Relaxed structures: Ti9WGe6

One point defect at a time was put into Ti9WGe6: Ti vacancy (site 1 of 4); W-on-Ti antisite (site 4 of 4); Ge vacancy (site 4 of 4). The perfect cell has 32 atoms. Its lattice was held, and the atoms relaxed.

A neutral Ti vacancy (site 1 of 4) in Ti9WGe6 (Amm2), 32-atom cell, relaxed in PBE:
{"group": "Imm2", "cell": {"a": 10.37, "b": 12.916, "c": 7.675}, "sites": [["Ge", "2a", 0, 0, 0.6022], ["Ge", "2b", 0, 0.5, 0.1106], ["Ge", "4c", 0.2457, 0.5, 0.8865], ["Ge", "4d", 0, 0.1824, 0.1992], ["Ge", "4d", 0, 0.3038, 0.697], ["Ge", "8e", 0.2498, 0.196, 0.8049], ["Ti", "2b", 0, 0.5, 0.759], ["Ti", "4d", 0, 0.1199, 0.8748], ["Ti", "4d", 0, 0.3756, 0.377], ["Ti", "8e", 0.1234, 0.3307, 0.0052], ["Ti", "8e", 0.1264, 0.1656, 0.5019], ["Ti", "8e", 0.245, 0.3787, 0.6191], ["W", "4c", 0.2423, 0, 0.7383]]}

A neutral W-on-Ti antisite (site 4 of 4) in Ti9WGe6 (Amm2), 32-atom cell, relaxed in PBE:
32
Lattice="0 0 7.6755 5.1848 6.4582 -3.8377 -5.1848 6.4582 -3.8377" pbc="T T T"
Ge 0.009 10.38 -6.16
Ge -2.592 8.997 -5.346
Ge 2.592 8.967 -5.313
Ti -1.293 10.768 -3.836
Ti 1.299 10.754 -3.824
Ti -2.592 7.934 -2.964
Ti 2.592 8.048 -2.905
W -2.592 4.803 -2.841
Ge -0.009 3.922 -2.322
Ge -0.009 8.991 -2.327
Ti -5.145 6.452 -1.866
Ti -0.04 6.452 -1.866
Ge 2.592 6.46 -0.894
Ti 0.047 11.422 -0.881
Ge -2.592 6.469 -0.847
Ti -1.299 4.295 0.014
Ti 1.293 4.309 0.002
Ti -1.291 8.617 0
Ti 1.302 8.622 0.016
Ge -5.182 6.459 0.835
Ge -0.003 6.459 0.835
Ge 0.009 2.533 1.511
W -2.592 6.46 1.826
W 2.592 6.46 1.765
Ge 2.592 3.926 2.322
Ge -2.592 3.937 2.354
Ti 0.023 8.025 2.904
Ti -0.047 4.964 2.957
Ti 1.291 2.159 3.838
Ti -1.302 2.163 3.853
Ti 2.592 4.888 4.744
Ti -0.023 1.567 6.741

A neutral Ge vacancy (site 4 of 4) in Ti9WGe6 (Amm2), 32-atom cell, relaxed in PBE:
{"group": "Imm2", "cell": {"a": 10.37, "b": 12.916, "c": 7.675}, "sites": [["Ge", "2b", 0, 0.5, 0.1144], ["Ge", "4c", 0.249, 0.5, 0.8876], ["Ge", "4d", 0, 0.1913, 0.1923], ["Ge", "4d", 0, 0.303, 0.6975], ["Ge", "8e", 0.2481, 0.3043, 0.3057], ["Ti", "2a", 0, 0, 0.2831], ["Ti", "2b", 0, 0.5, 0.7594], ["Ti", "4d", 0, 0.1098, 0.8634], ["Ti", "4d", 0, 0.3773, 0.382], ["Ti", "8e", 0.1249, 0.1636, 0.5043], ["Ti", "8e", 0.125, 0.3318, 0.0018], ["Ti", "8e", 0.247, 0.3799, 0.6188], ["W", "4c", 0.2239, 0, 0.7327]]}
